Cubic Sc2RuNi from first principles

Sc2RuNi was modelled from Sc2RuCo (Fm-3m) by replacing Co by Ni.

r2SCAN: meta-GGA DFT (our DFT code), gave the structure
PBEsol: plane-wave DFT (our DFT code), relaxed for itself

Computing times, on virtual CPUs of a shared AMD EPYC server
Method | k-points | One run
r2SCAN (our DFT code) | 10×10×10 | 21 s on 1 CPU
PBEsol (our DFT code) | 10×10×10 | 15 s on 1 CPU
MS2 (GPAW) | 10×10×10 | not given
HSE06 (our DFT code) | 8×8×8 | 25 s on 4 CPUs
HSE03+SOC (our DFT code) | 8×8×8 | 62 s on 12 CPUs
One run is the wall time to compute the 4-atom cell from scratch, at fixed geometry with those k-points, plus any analysis of its bands, orbitals and charges, which differs between methods.

The properties listed below are for a state with no moment on Ni. The plasma energy is the unscreened one, from the bands' slopes on the Fermi surface, which was sampled on a fine grid of its own, and not on the k-mesh. It is not the plasmon's energy, which is shifted by transitions between bands. Among metals that have been measured, Drude fits to optical data mostly come within 10% of such values for simple and noble metals. They are up to about 40% lower for transition metals and their compounds, and lower still for strongly correlated ones. The resistivity is only the part that phonons cause in a perfect, ordered crystal, by the Boltzmann equation with harmonic phonons and no thermal expansion. ABINIT's is scaled to our DFT code's PBEsol plasma energy. In tests, half of 74 compounds measured 1.1 to 2 times r2SCAN's value, or 1.2 to 2.1 times PBEsol's, in part from their defects. A quarter measured more, carbides often several times as much, and a few about a third less than was computed.

The crystal is cubic (Fm-3m). Its primitive cell in extended XYZ format, in Å:
4
Lattice="0 3.1684 3.1684 3.1684 0 3.1684 3.1684 3.1684 0" pbc="T T T"
Sc 1.584 1.584 1.584
Sc 4.753 4.753 4.753
Ni 0 0 0
Ru 3.168 3.168 3.168

Formation energy (eV/atom): r2SCAN gives −0.597, PBEsol gives −0.554
Volume per atom (Å³): r2SCAN gives 15.90, PBEsol gives 15.52
Resistivity from phonons at 300 K (mean over directions), in μΩ cm: r2SCAN gives 5.3, PBEsol gives 5.2
Drude plasma energy (mean over directions), in eV: r2SCAN gives 4.12, PBEsol gives 4.22

It has no band gap in r2SCAN, and the states at the Fermi level are mainly Sc d and Ni d. It has none in HSE06 or HSE03+SOC either.

At 0 K, r2SCAN finds no imaginary vibration in a supercell of 256 atoms.